Relaxed structures: FeCoB2

Shear strain was applied to FeCoB2 between [001] and [100]. The strain is the decrease of the right angle between them, in hundredths of a radian. Indices refer to the conventional cell of the ordered crystal (Amm2). Only the atoms relaxed in the strained cells.

FeCoB2 (Amm2), +1.5% shear strain between [001] and [100], spin-polarized, relaxed in PBE (VASP):
{"group": "Cm", "cell": {"a": 7.311, "b": 2.869, "c": 3.002, "beta": 90.86}, "sites": [["B", "2a", 0.0715, 0.5, 0.0008], ["B", "2a", 0.4269, 0, 0.4989], ["Co", "2a", 0.3616, 0.5, 0.9992], ["Fe", "2a", 0.14, 0, 0.5011]]}

FeCoB2 (Amm2), +3% shear strain between [001] and [100], spin-polarized, relaxed in PBE (VASP):
{"group": "Cm", "cell": {"a": 7.311, "b": 2.869, "c": 3.003, "beta": 91.72}, "sites": [["B", "2a", 0.0715, 0.5, 0.0017], ["B", "2a", 0.4268, 0, 0.4978], ["Co", "2a", 0.3616, 0.5, 0.9984], ["Fe", "2a", 0.1401, 0, 0.5022]]}

FeCoB2 (Amm2), +4.5% shear strain between [001] and [100], spin-polarized, relaxed in PBE (VASP):
{"group": "Cm", "cell": {"a": 7.312, "b": 2.869, "c": 3.003, "beta": 92.58}, "sites": [["B", "2a", 0.0715, 0.5, 0.0025], ["B", "2a", 0.4268, 0, 0.4966], ["Co", "2a", 0.3616, 0.5, 0.9976], ["Fe", "2a", 0.1401, 0, 0.5033]]}
